Relaxed structures: Sc3AsS2Se4

A uniaxial stress strained Sc3AsS2Se4 along [010]. Positive strain is tensile. Indices refer to the conventional cell of the ordered crystal (Cm). The atoms and the rest of the lattice relaxed, so that the only stress is the imposed one.

Sc3AsS2Se4 (Cm), +0.75% uniaxial strain along [010], relaxed in r2SCAN+D3(BJ) (our DFT code):
{"group": "Cm", "cell": {"a": 18.564, "b": 3.772, "c": 6.546, "beta": 96.75}, "sites": [["As", "2a", 0.3937, 0.5, 0.3055], ["S", "2a", 0.0018, 0, 0.9903], ["S", "2a", 0.0049, 0.5, 0.5121], ["Sc", "2a", 0.0897, 0.5, 0.1998], ["Sc", "2a", 0.0916, 0, 0.6978], ["Sc", "2a", 0.4228, 0, 0.7955], ["Se", "2a", 0.166, 0, 0.3868], ["Se", "2a", 0.1677, 0.5, 0.8955], ["Se", "2a", 0.3286, 0, 0.1041], ["Se", "2a", 0.3332, 0.5, 0.6125]]}

Sc3AsS2Se4 (Cm), +0.75% uniaxial strain along [010], relaxed in rVV10 (our DFT code):
{"group": "Cm", "cell": {"a": 18.659, "b": 3.824, "c": 6.625, "beta": 96.82}, "sites": [["As", "2a", 0.1078, 0, 0.6968], ["S", "2a", 0.4943, 0, 0.4868], ["S", "2a", 0.4977, 0.5, 0.0094], ["Sc", "2a", 0.0771, 0.5, 0.2052], ["Sc", "2a", 0.4077, 0.5, 0.3015], ["Sc", "2a", 0.4096, 0, 0.7992], ["Se", "2a", 0.1682, 0, 0.384], ["Se", "2a", 0.1741, 0.5, 0.9017], ["Se", "2a", 0.3308, 0, 0.1035], ["Se", "2a", 0.3326, 0.5, 0.612]]}

Sc3AsS2Se4 (Cm), +0.75% uniaxial strain along [010], relaxed in HSE06+D3(BJ) (our DFT code):
{"group": "Cm", "cell": {"a": 18.06, "b": 3.723, "c": 6.462, "beta": 96.82}, "sites": [["As", "2a", 0.1066, 0, 0.6951], ["S", "2a", 0.4958, 0, 0.49], ["S", "2a", 0.4984, 0.5, 0.0077], ["Sc", "2a", 0.0794, 0.5, 0.204], ["Sc", "2a", 0.4073, 0.5, 0.3025], ["Sc", "2a", 0.4092, 0, 0.7998], ["Se", "2a", 0.1705, 0, 0.389], ["Se", "2a", 0.1742, 0.5, 0.8962], ["Se", "2a", 0.3284, 0, 0.1038], ["Se", "2a", 0.3301, 0.5, 0.6119]]}

Sc3AsS2Se4 (Cm), +0.75% uniaxial strain along [010], relaxed in LDA (CP2K):
{"group": "Cm", "cell": {"a": 18.055, "b": 3.709, "c": 6.428, "beta": 96.9}, "sites": [["As", "2a", 0.1051, 0, 0.6956], ["S", "2a", 0.4961, 0, 0.4923], ["S", "2a", 0.4979, 0.5, 0.0049], ["Sc", "2a", 0.0781, 0.5, 0.2029], ["Sc", "2a", 0.4089, 0.5, 0.3026], ["Sc", "2a", 0.4098, 0, 0.8007], ["Se", "2a", 0.1692, 0, 0.384], ["Se", "2a", 0.1741, 0.5, 0.9011], ["Se", "2a", 0.3296, 0, 0.1053], ["Se", "2a", 0.3312, 0.5, 0.6105]]}

Sc3AsS2Se4 (Cm), +1.5% uniaxial strain along [010], relaxed in r2SCAN+D3(BJ) (our DFT code):
{"group": "Cm", "cell": {"a": 18.536, "b": 3.8, "c": 6.535, "beta": 96.9}, "sites": [["As", "2a", 0.3938, 0.5, 0.3054], ["S", "2a", 0.0018, 0, 0.99], ["S", "2a", 0.0049, 0.5, 0.512], ["Sc", "2a", 0.0898, 0.5, 0.2003], ["Sc", "2a", 0.0916, 0, 0.6983], ["Sc", "2a", 0.4228, 0, 0.7954], ["Se", "2a", 0.1658, 0, 0.3868], ["Se", "2a", 0.1675, 0.5, 0.8954], ["Se", "2a", 0.3289, 0, 0.104], ["Se", "2a", 0.3333, 0.5, 0.6123]]}

Sc3AsS2Se4 (Cm), +1.5% uniaxial strain along [010], relaxed in rVV10 (our DFT code):
{"group": "Cm", "cell": {"a": 18.628, "b": 3.852, "c": 6.614, "beta": 96.96}, "sites": [["As", "2a", 0.1078, 0, 0.6971], ["S", "2a", 0.4943, 0, 0.4869], ["S", "2a", 0.4977, 0.5, 0.0098], ["Sc", "2a", 0.0772, 0.5, 0.2053], ["Sc", "2a", 0.4077, 0.5, 0.3009], ["Sc", "2a", 0.4096, 0, 0.7985], ["Se", "2a", 0.1681, 0, 0.3842], ["Se", "2a", 0.1739, 0.5, 0.9018], ["Se", "2a", 0.3309, 0, 0.1035], ["Se", "2a", 0.3328, 0.5, 0.612]]}

Sc3AsS2Se4 (Cm), +1.5% uniaxial strain along [010], relaxed in HSE06+D3(BJ) (our DFT code):
{"group": "Cm", "cell": {"a": 18.033, "b": 3.75, "c": 6.452, "beta": 96.98}, "sites": [["As", "2a", 0.1065, 0, 0.6951], ["S", "2a", 0.4958, 0, 0.4902], ["S", "2a", 0.4984, 0.5, 0.008], ["Sc", "2a", 0.0795, 0.5, 0.2041], ["Sc", "2a", 0.4073, 0.5, 0.302], ["Sc", "2a", 0.4091, 0, 0.7993], ["Se", "2a", 0.1704, 0, 0.3892], ["Se", "2a", 0.174, 0.5, 0.8961], ["Se", "2a", 0.3286, 0, 0.1039], ["Se", "2a", 0.3303, 0.5, 0.6119]]}

Sc3AsS2Se4 (Cm), +1.5% uniaxial strain along [010], relaxed in LDA (CP2K):
{"group": "Cm", "cell": {"a": 18.028, "b": 3.737, "c": 6.418, "beta": 97.04}, "sites": [["As", "2a", 0.105, 0, 0.6957], ["S", "2a", 0.4961, 0, 0.4924], ["S", "2a", 0.4979, 0.5, 0.0052], ["Sc", "2a", 0.0782, 0.5, 0.203], ["Sc", "2a", 0.4089, 0.5, 0.3022], ["Sc", "2a", 0.4098, 0, 0.8003], ["Se", "2a", 0.1691, 0, 0.3841], ["Se", "2a", 0.1739, 0.5, 0.901], ["Se", "2a", 0.3297, 0, 0.1055], ["Se", "2a", 0.3314, 0.5, 0.6107]]}

Sc3AsS2Se4 (Cm), +2.25% uniaxial strain along [010], relaxed in r2SCAN+D3(BJ) (our DFT code):
{"group": "Cm", "cell": {"a": 18.509, "b": 3.828, "c": 6.525, "beta": 97.04}, "sites": [["As", "2a", 0.3938, 0.5, 0.3052], ["S", "2a", 0.0017, 0, 0.9896], ["S", "2a", 0.0049, 0.5, 0.5118], ["Sc", "2a", 0.0898, 0.5, 0.2009], ["Sc", "2a", 0.0916, 0, 0.6989], ["Sc", "2a", 0.4227, 0, 0.7953], ["Se", "2a", 0.1656, 0, 0.3869], ["Se", "2a", 0.1674, 0.5, 0.8953], ["Se", "2a", 0.3291, 0, 0.1039], ["Se", "2a", 0.3333, 0.5, 0.6121]]}

Sc3AsS2Se4 (Cm), +2.25% uniaxial strain along [010], relaxed in rVV10 (our DFT code):
{"group": "Cm", "cell": {"a": 18.597, "b": 3.881, "c": 6.603, "beta": 97.1}, "sites": [["As", "2a", 0.1077, 0, 0.6973], ["S", "2a", 0.4943, 0, 0.4871], ["S", "2a", 0.4978, 0.5, 0.0101], ["Sc", "2a", 0.0773, 0.5, 0.2055], ["Sc", "2a", 0.4077, 0.5, 0.3002], ["Sc", "2a", 0.4094, 0, 0.7978], ["Se", "2a", 0.1681, 0, 0.3844], ["Se", "2a", 0.1737, 0.5, 0.9021], ["Se", "2a", 0.331, 0, 0.1035], ["Se", "2a", 0.3329, 0.5, 0.6119]]}

Sc3AsS2Se4 (Cm), +2.25% uniaxial strain along [010], relaxed in HSE06+D3(BJ) (our DFT code):
{"group": "Cm", "cell": {"a": 18.006, "b": 3.778, "c": 6.442, "beta": 97.14}, "sites": [["As", "2a", 0.3936, 0.5, 0.3048], ["S", "2a", 0.0016, 0, 0.9916], ["S", "2a", 0.0041, 0.5, 0.5096], ["Sc", "2a", 0.0909, 0.5, 0.2011], ["Sc", "2a", 0.0926, 0, 0.6985], ["Sc", "2a", 0.4205, 0, 0.7958], ["Se", "2a", 0.1695, 0, 0.3881], ["Se", "2a", 0.1713, 0.5, 0.896], ["Se", "2a", 0.3262, 0, 0.1039], ["Se", "2a", 0.3297, 0.5, 0.6107]]}

Sc3AsS2Se4 (Cm), +2.25% uniaxial strain along [010], relaxed in LDA (CP2K):
{"group": "Cm", "cell": {"a": 18.0, "b": 3.765, "c": 6.408, "beta": 97.18}, "sites": [["As", "2a", 0.1049, 0, 0.6958], ["S", "2a", 0.4961, 0, 0.4925], ["S", "2a", 0.498, 0.5, 0.0055], ["Sc", "2a", 0.0783, 0.5, 0.2031], ["Sc", "2a", 0.4089, 0.5, 0.3017], ["Sc", "2a", 0.4097, 0, 0.7998], ["Se", "2a", 0.169, 0, 0.3841], ["Se", "2a", 0.1737, 0.5, 0.901], ["Se", "2a", 0.3299, 0, 0.1057], ["Se", "2a", 0.3316, 0.5, 0.6108]]}

Sc3AsS2Se4 (Cm), +2.25% uniaxial strain along [010], other dimensions held, relaxed in r2SCAN+D3(BJ) (our DFT code):
{"group": "Cm", "cell": {"a": 18.595, "b": 3.828, "c": 6.556, "beta": 96.61}, "sites": [["As", "2a", 0.3943, 0.5, 0.3071], ["S", "2a", 0.0016, 0, 0.9889], ["S", "2a", 0.005, 0.5, 0.5125], ["Sc", "2a", 0.0894, 0.5, 0.1993], ["Sc", "2a", 0.0913, 0, 0.6977], ["Sc", "2a", 0.4231, 0, 0.7961], ["Se", "2a", 0.1645, 0, 0.384], ["Se", "2a", 0.1665, 0.5, 0.893], ["Se", "2a", 0.3301, 0, 0.1072], ["Se", "2a", 0.3342, 0.5, 0.6142]]}

Sc3AsS2Se4 (Cm), +2.25% uniaxial strain along [010], other dimensions held, relaxed in rVV10 (our DFT code):
{"group": "Cm", "cell": {"a": 18.69, "b": 3.881, "c": 6.636, "beta": 96.68}, "sites": [["As", "2a", 0.1073, 0, 0.6956], ["S", "2a", 0.4942, 0, 0.4864], ["S", "2a", 0.4979, 0.5, 0.0109], ["Sc", "2a", 0.0769, 0.5, 0.2048], ["Sc", "2a", 0.4079, 0.5, 0.3013], ["Sc", "2a", 0.4099, 0, 0.7993], ["Se", "2a", 0.1673, 0, 0.3824], ["Se", "2a", 0.1728, 0.5, 0.899], ["Se", "2a", 0.3319, 0, 0.1057], ["Se", "2a", 0.334, 0.5, 0.6146]]}

Sc3AsS2Se4 (Cm), +2.25% uniaxial strain along [010], other dimensions held, relaxed in HSE06+D3(BJ) (our DFT code):
{"group": "Cm", "cell": {"a": 18.09, "b": 3.778, "c": 6.472, "beta": 96.66}, "sites": [["As", "2a", 0.394, 0.5, 0.3066], ["S", "2a", 0.0014, 0, 0.9909], ["S", "2a", 0.0042, 0.5, 0.5102], ["Sc", "2a", 0.0905, 0.5, 0.1998], ["Sc", "2a", 0.0924, 0, 0.6973], ["Sc", "2a", 0.4208, 0, 0.7966], ["Se", "2a", 0.1685, 0, 0.3852], ["Se", "2a", 0.1704, 0.5, 0.8936], ["Se", "2a", 0.3272, 0, 0.1071], ["Se", "2a", 0.3305, 0.5, 0.6128]]}

Sc3AsS2Se4 (Cm), +2.25% uniaxial strain along [010], other dimensions held, relaxed in LDA (CP2K):
{"group": "Cm", "cell": {"a": 18.083, "b": 3.765, "c": 6.438, "beta": 96.75}, "sites": [["As", "2a", 0.1044, 0, 0.694], ["S", "2a", 0.4961, 0, 0.4919], ["S", "2a", 0.4981, 0.5, 0.0062], ["Sc", "2a", 0.0779, 0.5, 0.2023], ["Sc", "2a", 0.4092, 0.5, 0.3029], ["Sc", "2a", 0.4102, 0, 0.8013], ["Se", "2a", 0.1681, 0, 0.382], ["Se", "2a", 0.1726, 0.5, 0.8978], ["Se", "2a", 0.3308, 0, 0.108], ["Se", "2a", 0.3326, 0.5, 0.6136]]}
